Relaxed structures: TiVSi4

Biaxial strain was applied to TiVSi4 in the (100) plane. Positive strain is tensile. Indices refer to the conventional cell of the ordered crystal (F222). The atoms and the rest of the lattice relaxed, so that the only stress is the imposed one.

TiVSi4 (F222), relaxed in r2SCAN (VASP):
{"group": "F222", "cell": {"a": 4.666, "b": 8.091, "c": 8.406}, "sites": [["Si", "8f", 0, 0.1604, 0], ["Si", "8i", 0.25, 0.0878, 0.25], ["Ti", "4b", 0, 0, 0.5], ["V", "4d", 0.25, 0.25, 0.75]]}

TiVSi4 (F222), -2% biaxial strain in the (100) plane, relaxed in r2SCAN (VASP):
{"group": "F222", "cell": {"a": 4.696, "b": 7.929, "c": 8.238}, "sites": [["Si", "8f", 0, 0.1615, 0], ["Si", "8i", 0.25, 0.0861, 0.25], ["Ti", "4b", 0, 0, 0.5], ["V", "4d", 0.25, 0.25, 0.75]]}

TiVSi4 (F222), -2% biaxial strain in the (100) plane, relaxed in PBEsol (ABINIT):
{"group": "F222", "cell": {"a": 4.692, "b": 7.891, "c": 8.229}, "sites": [["Si", "8f", 0, 0.1626, 0], ["Si", "8i", 0.25, 0.085, 0.25], ["Ti", "4b", 0, 0, 0.5], ["V", "4d", 0.25, 0.25, 0.75]]}

TiVSi4 (F222), -2% biaxial strain in the (100) plane, relaxed in PBE (SIESTA):
{"group": "F222", "cell": {"a": 4.738, "b": 7.971, "c": 8.311}, "sites": [["Si", "8f", 0, 0.1618, 0], ["Si", "8i", 0.25, 0.0859, 0.25], ["Ti", "4b", 0, 0, 0.5], ["V", "4d", 0.25, 0.25, 0.75]]}

TiVSi4 (F222), -1% biaxial strain in the (100) plane, relaxed in r2SCAN (VASP):
{"group": "F222", "cell": {"a": 4.681, "b": 8.01, "c": 8.322}, "sites": [["Si", "8f", 0, 0.161, 0], ["Si", "8i", 0.25, 0.0869, 0.25], ["Ti", "4b", 0, 0, 0.5], ["V", "4d", 0.25, 0.25, 0.75]]}

TiVSi4 (F222), -1% biaxial strain in the (100) plane, relaxed in PBEsol (ABINIT):
{"group": "F222", "cell": {"a": 4.675, "b": 7.971, "c": 8.312}, "sites": [["Si", "8f", 0, 0.1621, 0], ["Si", "8i", 0.25, 0.0857, 0.25], ["Ti", "4b", 0, 0, 0.5], ["V", "4d", 0.25, 0.25, 0.75]]}

TiVSi4 (F222), -1% biaxial strain in the (100) plane, relaxed in PBE (SIESTA):
{"group": "F222", "cell": {"a": 4.721, "b": 8.052, "c": 8.396}, "sites": [["Si", "8f", 0, 0.1614, 0], ["Si", "8i", 0.25, 0.0865, 0.25], ["Ti", "4b", 0, 0, 0.5], ["V", "4d", 0.25, 0.25, 0.75]]}

TiVSi4 (F222), +1% biaxial strain in the (100) plane, relaxed in r2SCAN (VASP):
{"group": "F222", "cell": {"a": 4.651, "b": 8.172, "c": 8.49}, "sites": [["Si", "8f", 0, 0.1598, 0], ["Si", "8i", 0.25, 0.0889, 0.25], ["Ti", "4b", 0, 0, 0.5], ["V", "4d", 0.25, 0.25, 0.75]]}

TiVSi4 (F222), +1% biaxial strain in the (100) plane, relaxed in PBEsol (ABINIT):
{"group": "F222", "cell": {"a": 4.642, "b": 8.132, "c": 8.48}, "sites": [["Si", "8f", 0, 0.1611, 0], ["Si", "8i", 0.25, 0.0875, 0.25], ["Ti", "4b", 0, 0, 0.5], ["V", "4d", 0.25, 0.25, 0.75]]}

TiVSi4 (F222), +1% biaxial strain in the (100) plane, relaxed in PBE (SIESTA):
{"group": "F222", "cell": {"a": 4.689, "b": 8.215, "c": 8.566}, "sites": [["Si", "8f", 0, 0.1604, 0], ["Si", "8i", 0.25, 0.0883, 0.25], ["Ti", "4b", 0, 0, 0.5], ["V", "4d", 0.25, 0.25, 0.75]]}

TiVSi4 (F222), +2% biaxial strain in the (100) plane, relaxed in r2SCAN (VASP):
{"group": "F222", "cell": {"a": 4.636, "b": 8.253, "c": 8.574}, "sites": [["Si", "8f", 0, 0.159, 0], ["Si", "8i", 0.25, 0.0901, 0.25], ["Ti", "4b", 0, 0, 0.5], ["V", "4d", 0.25, 0.25, 0.75]]}

TiVSi4 (F222), +2% biaxial strain in the (100) plane, relaxed in PBEsol (ABINIT):
{"group": "F222", "cell": {"a": 4.626, "b": 8.213, "c": 8.564}, "sites": [["Si", "8f", 0, 0.1605, 0], ["Si", "8i", 0.25, 0.0885, 0.25], ["Ti", "4b", 0, 0, 0.5], ["V", "4d", 0.25, 0.25, 0.75]]}

TiVSi4 (F222), +2% biaxial strain in the (100) plane, relaxed in PBE (SIESTA):
{"group": "F222", "cell": {"a": 4.673, "b": 8.296, "c": 8.651}, "sites": [["Si", "8f", 0, 0.1598, 0], ["Si", "8i", 0.25, 0.0894, 0.25], ["Ti", "4b", 0, 0, 0.5], ["V", "4d", 0.25, 0.25, 0.75]]}

TiVSi4 (F222), +2% biaxial strain in the (100) plane, other dimensions held, relaxed in r2SCAN (VASP):
{"group": "F222", "cell": {"a": 4.666, "b": 8.253, "c": 8.574}, "sites": [["Si", "8f", 0, 0.1591, 0], ["Si", "8i", 0.25, 0.0898, 0.25], ["Ti", "4b", 0, 0, 0.5], ["V", "4d", 0.25, 0.25, 0.75]]}

TiVSi4 (F222), +2% biaxial strain in the (100) plane, other dimensions held, relaxed in PBEsol (ABINIT):
{"group": "F222", "cell": {"a": 4.658, "b": 8.213, "c": 8.564}, "sites": [["Si", "8f", 0, 0.1606, 0], ["Si", "8i", 0.25, 0.0882, 0.25], ["Ti", "4b", 0, 0, 0.5], ["V", "4d", 0.25, 0.25, 0.75]]}

TiVSi4 (F222), +2% biaxial strain in the (100) plane, other dimensions held, relaxed in PBE (SIESTA):
{"group": "F222", "cell": {"a": 4.705, "b": 8.296, "c": 8.651}, "sites": [["Si", "8f", 0, 0.1598, 0], ["Si", "8i", 0.25, 0.089, 0.25], ["Ti", "4b", 0, 0, 0.5], ["V", "4d", 0.25, 0.25, 0.75]]}
